Relaxed structures: CaMgAgGa

In CaMgAgGa, every Mg atom was replaced by Zn or Sr. Each began in the structure of CaMgAgGa, and the atoms and the lattice relaxed within its symmetry.

CaMgAgGa (F-43m), relaxed in LDA (GPAW):
{"group": "F-43m", "cell": {"a": 6.81}, "sites": [["Ag", "4c", 0.25, 0.25, 0.25], ["Ca", "4a", 0, 0, 0], ["Ga", "4d", 0.25, 0.25, 0.75], ["Mg", "4b", 0, 0, 0.5]]}

CaMgAgGa (F-43m), relaxed in MS0 (VASP):
{"group": "F-43m", "cell": {"a": 6.995}, "sites": [["Ag", "4c", 0.25, 0.25, 0.25], ["Ca", "4a", 0, 0, 0], ["Ga", "4d", 0.25, 0.25, 0.75], ["Mg", "4b", 0, 0, 0.5]]}

CaMgAgGa (F-43m), relaxed in MS2 (GPAW):
{"group": "F-43m", "cell": {"a": 6.967}, "sites": [["Ag", "4c", 0.25, 0.25, 0.25], ["Ca", "4a", 0, 0, 0], ["Ga", "4d", 0.25, 0.25, 0.75], ["Mg", "4b", 0, 0, 0.5]]}

CaZnAgGa (F-43m), unstable to distortion according to a learned potential, relaxed in PBEsol (our DFT code):
{"group": "F-43m", "cell": {"a": 6.691}, "sites": [["Ag", "4c", 0.25, 0.25, 0.25], ["Ca", "4a", 0, 0, 0], ["Ga", "4d", 0.25, 0.25, 0.75], ["Zn", "4b", 0, 0, 0.5]]}

CaZnAgGa (F-43m), unstable to distortion according to a learned potential, relaxed in LDA (GPAW):
{"group": "F-43m", "cell": {"a": 6.591}, "sites": [["Ag", "4c", 0.25, 0.25, 0.25], ["Ca", "4a", 0, 0, 0], ["Ga", "4d", 0.25, 0.25, 0.75], ["Zn", "4b", 0, 0, 0.5]]}

CaZnAgGa (F-43m), unstable to distortion according to a learned potential, relaxed in MS0 (VASP):
{"group": "F-43m", "cell": {"a": 6.765}, "sites": [["Ag", "4c", 0.25, 0.25, 0.25], ["Ca", "4a", 0, 0, 0], ["Ga", "4d", 0.25, 0.25, 0.75], ["Zn", "4b", 0, 0, 0.5]]}

CaZnAgGa (F-43m), unstable to distortion according to a learned potential, relaxed in MS2 (GPAW):
{"group": "F-43m", "cell": {"a": 6.729}, "sites": [["Ag", "4c", 0.25, 0.25, 0.25], ["Ca", "4a", 0, 0, 0], ["Ga", "4d", 0.25, 0.25, 0.75], ["Zn", "4b", 0, 0, 0.5]]}

CaSrAgGa (F-43m), relaxed in PBEsol (our DFT code):
{"group": "F-43m", "cell": {"a": 7.473}, "sites": [["Ag", "4c", 0.25, 0.25, 0.25], ["Ca", "4a", 0, 0, 0], ["Ga", "4d", 0.25, 0.25, 0.75], ["Sr", "4b", 0, 0, 0.5]]}

CaSrAgGa (F-43m), relaxed in LDA (GPAW):
{"group": "F-43m", "cell": {"a": 7.359}, "sites": [["Ag", "4c", 0.25, 0.25, 0.25], ["Ca", "4a", 0, 0, 0], ["Ga", "4d", 0.25, 0.25, 0.75], ["Sr", "4b", 0, 0, 0.5]]}

CaSrAgGa (F-43m), relaxed in MS0 (VASP):
{"group": "F-43m", "cell": {"a": 7.586}, "sites": [["Ag", "4c", 0.25, 0.25, 0.25], ["Ca", "4a", 0, 0, 0], ["Ga", "4d", 0.25, 0.25, 0.75], ["Sr", "4b", 0, 0, 0.5]]}

CaSrAgGa (F-43m), relaxed in MS2 (GPAW):
{"group": "F-43m", "cell": {"a": 7.566}, "sites": [["Ag", "4c", 0.25, 0.25, 0.25], ["Ca", "4a", 0, 0, 0], ["Ga", "4d", 0.25, 0.25, 0.75], ["Sr", "4b", 0, 0, 0.5]]}

CaZnAgGa (F-43m), held on the lattice of CaMgAgGa, relaxed in r2SCAN (our DFT code):
{"group": "F-43m", "cell": {"a": 6.972}, "sites": [["Ag", "4c", 0.25, 0.25, 0.25], ["Ca", "4a", 0, 0, 0], ["Ga", "4d", 0.25, 0.25, 0.75], ["Zn", "4b", 0, 0, 0.5]]}

CaZnAgGa (F-43m), held on the lattice of CaMgAgGa, relaxed in PBEsol (our DFT code):
{"group": "F-43m", "cell": {"a": 6.911}, "sites": [["Ag", "4c", 0.25, 0.25, 0.25], ["Ca", "4a", 0, 0, 0], ["Ga", "4d", 0.25, 0.25, 0.75], ["Zn", "4b", 0, 0, 0.5]]}

CaZnAgGa (F-43m), held on the lattice of CaMgAgGa, relaxed in LDA (GPAW):
{"group": "F-43m", "cell": {"a": 6.81}, "sites": [["Ag", "4c", 0.25, 0.25, 0.25], ["Ca", "4a", 0, 0, 0], ["Ga", "4d", 0.25, 0.25, 0.75], ["Zn", "4b", 0, 0, 0.5]]}

CaZnAgGa (F-43m), held on the lattice of CaMgAgGa, relaxed in MS0 (VASP):
{"group": "F-43m", "cell": {"a": 6.995}, "sites": [["Ag", "4c", 0.25, 0.25, 0.25], ["Ca", "4a", 0, 0, 0], ["Ga", "4d", 0.25, 0.25, 0.75], ["Zn", "4b", 0, 0, 0.5]]}

CaZnAgGa (F-43m), held on the lattice of CaMgAgGa, relaxed in MS2 (GPAW):
{"group": "F-43m", "cell": {"a": 6.967}, "sites": [["Ag", "4c", 0.25, 0.25, 0.25], ["Ca", "4a", 0, 0, 0], ["Ga", "4d", 0.25, 0.25, 0.75], ["Zn", "4b", 0, 0, 0.5]]}
